Triclinic Hf3PtSe8 from first principles

This crystal was modelled from Hf3PtSe8 (C2/m; itself made from HfSe2 by substitution) by rearranging the Hf and Pt atoms into a pattern of space group P1.

Method
The geometry is from rev-vdW-DF2 (VASP, 450 eV cutoff). Single-point runs followed with the hybrid HSE06+D3(BJ) (VASP).

Computing times, on virtual CPUs of a shared Intel Xeon server
Method | k-points | One run
rev-vdW-DF2 (VASP) | 3×3×2 | not given
r2SCAN+D3(BJ) (GPAW) | 3×3×2 | 43 min on 8 CPUs
r2SCAN0 (VASP) | 2×2×1 | not given
HSE06+D3(BJ) (VASP) | 2×2×1 | not given
One run is the wall time to compute the 24-atom cell from scratch, at fixed geometry with those k-points, plus any analysis of its bands, orbitals and charges, which differs between methods.

Spin-orbit coupling is left out of the properties listed below, though the crystal holds Pt.

Structure
The crystal is triclinic (P1). Its primitive cell in fractional coordinates:
a, b, c = 7.201, 7.356, 11.505 Å; α, β, γ = 99.19°, 86.96°, 74.97°
Se 0.0277 0.7976 0.2322
Se 0.0323 0.2921 0.2215
Se 0.4756 0.9473 0.2684
Se 0.4708 0.4482 0.2774
Se 0.7884 0.1696 0.4839
Se 0.7561 0.6604 0.4845
Se 0.2465 0.8006 0.5225
Se 0.2121 0.3236 0.5112
Se 0.5258 0.0663 0.7313
Se 0.5299 0.562 0.7265
Se 0.9667 0.2166 0.7729
Se 0.9709 0.7169 0.7689
Se 0.2527 0.4142 0.9762
Se 0.2892 0.9207 0.9866
Se 0.7412 0.5484 0.0149
Se 0.7148 0.0782 0.0195
Hf 0.7509 0.1266 0.2519
Hf 0.7519 0.6203 0.2501
Hf 0.5005 0.0128 0.5006
Hf 0.2537 0.3982 0.7392
Hf 0.2425 0.906 0.7602
Hf 0.9982 0.7658 0.0003
Pt 0.4993 0.479 0.5026
Pt 0.0023 0.2285 0.9966

Stability
At 0 K, the machine-learned potential PET-OMAD-S+D3(BJ) finds no imaginary vibration in a supercell of 48 atoms. In rev-vdW-DF2 another ordering, of space group P-1, lies 22 meV/atom lower.

Properties
Property | Method and value
Band gap (eV) | rev-vdW-DF2 gives 0.22, HSE06+D3(BJ) gives 0.83
Formation energy (eV/atom) | rev-vdW-DF2 gives −1.043
Volume per atom (Å³) | rev-vdW-DF2 gives 24.09

r2SCAN0 typically makes a semiconductor's gap 0.7 eV too wide. The hybrid r2SCAN0 in the program VASP disagrees on the band gap, giving 1.56 eV. The machine-learned potential PET-OMAD-S+D3(BJ) disagrees on the volume per atom, giving 21.64 Å³.